Relaxed structures: AuInSn

The crystal structure of AuInSn was changed from F-43m to P63mc or P42/mmc. The composition was held, and the atoms and the lattice relaxed within each structure's symmetry.

AuInSn (F-43m), relaxed in SCAN+rVV10 (VASP):
{"group": "F-43m", "cell": {"a": 6.55}, "sites": [["Au", "4a", 0, 0, 0], ["In", "4c", 0.25, 0.25, 0.25], ["Sn", "4d", 0.25, 0.25, 0.75]]}

AuInSn (P63mc), relaxed in LDA (GPAW):
{"group": "P6_3mc", "cell": {"a": 4.438, "c": 8.113}, "sites": [["Au", "2b", "1/3", "2/3", 0.0025], ["In", "2a", 0, 0, 0.1368], ["Sn", "2b", "1/3", "2/3", 0.3608]]}

AuInSn (P63mc), relaxed in SCAN+rVV10 (VASP):
{"group": "P6_3mc", "cell": {"a": 4.46, "c": 8.198}, "sites": [["Au", "2b", "1/3", "2/3", 0.0059], ["In", "2a", 0, 0, 0.1316], ["Sn", "2b", "1/3", "2/3", 0.3626]]}

AuInSn (P42/mmc), relaxed in PBEsol (our DFT code):
{"group": "P4_2/mmc", "cell": {"a": 4.634, "c": 6.709}, "sites": [["Au", "2c", 0, 0.5, 0], ["In", "2e", 0, 0, 0.25], ["Sn", "2f", 0.5, 0.5, 0.25]]}

AuInSn (P42/mmc), relaxed in LDA (GPAW):
{"group": "P4_2/mmc", "cell": {"a": 4.59, "c": 6.631}, "sites": [["Au", "2c", 0, 0.5, 0], ["In", "2e", 0, 0, 0.25], ["Sn", "2f", 0.5, 0.5, 0.25]]}

AuInSn (P42/mmc), relaxed in SCAN+rVV10 (VASP):
{"group": "P4_2/mmc", "cell": {"a": 4.596, "c": 6.659}, "sites": [["Au", "2c", 0, 0.5, 0], ["In", "2e", 0, 0, 0.25], ["Sn", "2f", 0.5, 0.5, 0.25]]}
